Relaxed structures: V2Co3NiSi6

In V2Co3NiSi6, every V atom was replaced by Nb, Ta or W. Each began in the structure of V2Co3NiSi6, and the atoms and the lattice relaxed within its symmetry.

V2Co3NiSi6 (R3m), relaxed in PBEsol (VASP):
{"group": "R3m", "cell": {"a": 3.779, "c": 37.585}, "sites": [["Co", "3a", 0, 0, 0.252], ["Co", "3a", 0, 0, 0.4982], ["Co", "3a", 0, 0, 0.7489], ["Ni", "3a", 0, 0, 0.0008], ["Si", "3a", 0, 0, 0.0635], ["Si", "3a", 0, 0, 0.3131], ["Si", "3a", 0, 0, 0.4364], ["Si", "3a", 0, 0, 0.6888], ["Si", "3a", 0, 0, 0.811], ["Si", "3a", 0, 0, 0.9377], ["V", "3a", 0, 0, 0.1844], ["V", "3a", 0, 0, 0.5652]]}

Nb2Co3NiSi6 (R3m), relaxed in PBEsol (VASP):
{"group": "R3m", "cell": {"a": 3.816, "c": 39.164}, "sites": [["Co", "3a", 0, 0, 0.2579], ["Co", "3a", 0, 0, 0.4923], ["Co", "3a", 0, 0, 0.747], ["Nb", "3a", 0, 0, 0.1826], ["Nb", "3a", 0, 0, 0.567], ["Ni", "3a", 0, 0, 0.0028], ["Si", "3a", 0, 0, 0.0629], ["Si", "3a", 0, 0, 0.3159], ["Si", "3a", 0, 0, 0.4337], ["Si", "3a", 0, 0, 0.6893], ["Si", "3a", 0, 0, 0.8063], ["Si", "3a", 0, 0, 0.9424]]}

Ta2Co3NiSi6 (R3m), relaxed in PBEsol (VASP):
{"group": "R3m", "cell": {"a": 3.826, "c": 38.975}, "sites": [["Co", "3a", 0, 0, 0.2575], ["Co", "3a", 0, 0, 0.4927], ["Co", "3a", 0, 0, 0.7471], ["Ni", "3a", 0, 0, 0.0026], ["Si", "3a", 0, 0, 0.063], ["Si", "3a", 0, 0, 0.3158], ["Si", "3a", 0, 0, 0.4338], ["Si", "3a", 0, 0, 0.6892], ["Si", "3a", 0, 0, 0.8066], ["Si", "3a", 0, 0, 0.942], ["Ta", "3a", 0, 0, 0.1829], ["Ta", "3a", 0, 0, 0.5666]]}

W2Co3NiSi6 (R3m), relaxed in PBEsol (VASP):
{"group": "R3m", "cell": {"a": 3.796, "c": 38.468}, "sites": [["Co", "3a", 0, 0, 0.2565], ["Co", "3a", 0, 0, 0.494], ["Co", "3a", 0, 0, 0.7477], ["Ni", "3a", 0, 0, 0.002], ["Si", "3a", 0, 0, 0.0631], ["Si", "3a", 0, 0, 0.315], ["Si", "3a", 0, 0, 0.4347], ["Si", "3a", 0, 0, 0.689], ["Si", "3a", 0, 0, 0.8083], ["Si", "3a", 0, 0, 0.9403], ["W", "3a", 0, 0, 0.1854], ["W", "3a", 0, 0, 0.5641]]}

Nb2Co3NiSi6 (R3m), held on the lattice of V2Co3NiSi6, relaxed in r2SCAN (VASP):
{"group": "R3m", "cell": {"a": 3.782, "c": 37.71}, "sites": [["Co", "3a", 0, 0, 0.2577], ["Co", "3a", 0, 0, 0.4926], ["Co", "3a", 0, 0, 0.7469], ["Nb", "3a", 0, 0, 0.1826], ["Nb", "3a", 0, 0, 0.5671], ["Ni", "3a", 0, 0, 0.0029], ["Si", "3a", 0, 0, 0.0633], ["Si", "3a", 0, 0, 0.3166], ["Si", "3a", 0, 0, 0.433], ["Si", "3a", 0, 0, 0.6886], ["Si", "3a", 0, 0, 0.8063], ["Si", "3a", 0, 0, 0.9425]]}

Nb2Co3NiSi6 (R3m), held on the lattice of V2Co3NiSi6, relaxed in PBEsol (VASP):
{"group": "R3m", "cell": {"a": 3.779, "c": 37.585}, "sites": [["Co", "3a", 0, 0, 0.2529], ["Co", "3a", 0, 0, 0.5071], ["Co", "3a", 0, 0, 0.7426], ["Nb", "3a", 0, 0, 0.4335], ["Nb", "3a", 0, 0, 0.8169], ["Ni", "3a", 0, 0, 0.9973], ["Si", "3a", 0, 0, 0.0581], ["Si", "3a", 0, 0, 0.1932], ["Si", "3a", 0, 0, 0.3114], ["Si", "3a", 0, 0, 0.5667], ["Si", "3a", 0, 0, 0.6837], ["Si", "3a", 0, 0, 0.9366]]}
